RhPt2Cu (Pmmm)

This crystal was derived from CoPt2Cu (Pmmm) by replacing Co by Rh.

How was it computed?
Structure relaxed by PBEsol in our DFT code. Also run on that structure: rev-vdW-DF2+SOC (VASP). Relaxed separately: the hybrid HSE06 (our DFT code) and the machine-learned potential SevenNet-0.

Computing times, on virtual CPUs of a shared AMD EPYC server
Method | k-points | One run
PBEsol (our DFT code) | 13×10×7 | 32 s on 1 CPU
rev-vdW-DF2+SOC (VASP) | 13×10×7 | not given
r2SCAN (our DFT code) | 13×10×7 | 26 s on 1 CPU
HSE06 (our DFT code) | 11×8×6 | 41 s on 4 CPUs
SevenNet-0 | n/a | under 1 s on 1 CPU
PBEsol+DMFT (w2dynamics) | 18×12×10 | not given
One run is the wall time to compute the 4-atom cell from scratch, at fixed geometry with those k-points, plus any analysis of its bands, orbitals and charges, which differs between methods. DMFT's k-points and times are for primitive cells, which can have fewer atoms, and one run covers its bands and all the iterations of its loop.

The Fermi velocity is from interpolated bands, which at times puts it 10 to 20% too low. HSE06 tends to make a metal's bands too wide and its moments too large, so a GGA is often nearer to measurement. The density of states is a broadened average over interpolated bands, and can be 20% or more from the value at the Fermi level itself.

Where are the atoms?
The crystal is orthorhombic (Pmmm). Its primitive cell in extended XYZ format, in Å:
4
Lattice="2.7121 0 0 0 3.796 0 0 0 5.3713" pbc="T T T"
Rh 0 0 0
Cu 0 0 2.686
Pt 1.356 1.898 1.356
Pt 1.356 1.898 4.016

What does the calculation predict?
Property | PBEsol | HSE06 | rev-vdW-DF2+SOC | SevenNet-0
Formation energy (eV/atom) | −0.052 | −0.093 | n/a | −0.075
Volume per atom (Å³) | 13.82 | 14.01 | n/a | 14.49
Bulk modulus (GPa) | 258 | n/a | n/a | 211
Density of states at E_F (states/eV per atom) | 1.32 | 0.70 | 1.21 | n/a
Shear modulus (GPa) | 91 | n/a | n/a | 49
Debye temperature from elasticity (K) | 325 | n/a | n/a | 241
Highest phonon at Γ (cm⁻¹) | 223 | 217 | n/a | 175
Mean Fermi velocity (10⁵ m/s) | 2.6 | 3.7 | n/a | n/a

It has no band gap in PBEsol, and the states at the Fermi level are mainly Pt d and Rh d. It has none in HSE06 either. Dynamical mean-field theory (PBEsol+DMFT in w2dynamics; U = 4.5 eV and J = 0.67 eV on Rh d) describes the paramagnet at 600 K. Such results depend on U and J. The paramagnet is a Fermi liquid. It has a mass enhancement of 1.1 and no large unscreened d moment.

What is known of its stability?
At 0 K, PBEsol finds no imaginary vibration at the zone centre.